Relaxed structures: TiN

In TiN, one Ti atom in 16 was replaced by Al, Ga or Rh. All runs used one cell of 32 atoms, in which the atoms and the lattice relaxed.

Al substituting for Ti in TiN (Fm-3m), 1 in 16, relaxed in r2SCAN (VASP):
{"group": "Im-3m", "cell": {"a": 8.459}, "sites": [["Al", "2a", 0, 0, 0], ["N", "8c", 0.25, 0.25, 0.25], ["N", "12d", 0, 0.25, 0.5], ["N", "12e", 0, 0, 0.2417], ["Ti", "6b", 0, 0, 0.5], ["Ti", "24h", 0, 0.2516, 0.2516]]}

Al substituting for Ti in TiN (Fm-3m), 1 in 16, relaxed in PBEsol (Quantum ESPRESSO):
{"group": "Im-3m", "cell": {"a": 8.393}, "sites": [["Al", "2a", 0, 0, 0], ["N", "8c", 0.25, 0.25, 0.25], ["N", "12d", 0, 0.25, 0.5], ["N", "12e", 0, 0, 0.2427], ["Ti", "6b", 0, 0, 0.5], ["Ti", "24h", 0, 0.2518, 0.2518]]}

Ga substituting for Ti in TiN (Fm-3m), 1 in 16, relaxed in r2SCAN (VASP):
{"group": "Im-3m", "cell": {"a": 8.483}, "sites": [["Ga", "2a", 0, 0, 0], ["N", "8c", 0.25, 0.25, 0.25], ["N", "12d", 0, 0.25, 0.5], ["N", "12e", 0, 0, 0.2471], ["Ti", "6b", 0, 0, 0.5], ["Ti", "24h", 0, 0.2531, 0.2531]]}

Ga substituting for Ti in TiN (Fm-3m), 1 in 16, relaxed in PBEsol (Quantum ESPRESSO):
{"group": "Im-3m", "cell": {"a": 8.416}, "sites": [["Ga", "2a", 0, 0, 0], ["N", "8c", 0.25, 0.25, 0.25], ["N", "12d", 0, 0.25, 0.5], ["N", "12e", 0, 0, 0.2477], ["Ti", "6b", 0, 0, 0.5], ["Ti", "24h", 0, 0.2531, 0.2531]]}

Rh substituting for Ti in TiN (Fm-3m), 1 in 16, relaxed in r2SCAN (VASP):
{"group": "Im-3m", "cell": {"a": 8.496}, "sites": [["N", "8c", 0.25, 0.25, 0.25], ["N", "12d", 0, 0.25, 0.5], ["N", "12e", 0, 0, 0.2545], ["Rh", "2a", 0, 0, 0], ["Ti", "6b", 0, 0, 0.5], ["Ti", "24h", 0, 0.253, 0.253]]}

Rh substituting for Ti in TiN (Fm-3m), 1 in 16, relaxed in PBEsol (Quantum ESPRESSO):
{"group": "Im-3m", "cell": {"a": 8.424}, "sites": [["N", "8c", 0.25, 0.25, 0.25], ["N", "12d", 0, 0.25, 0.5], ["N", "12e", 0, 0, 0.2541], ["Rh", "2a", 0, 0, 0], ["Ti", "6b", 0, 0, 0.5], ["Ti", "24h", 0, 0.2531, 0.2531]]}
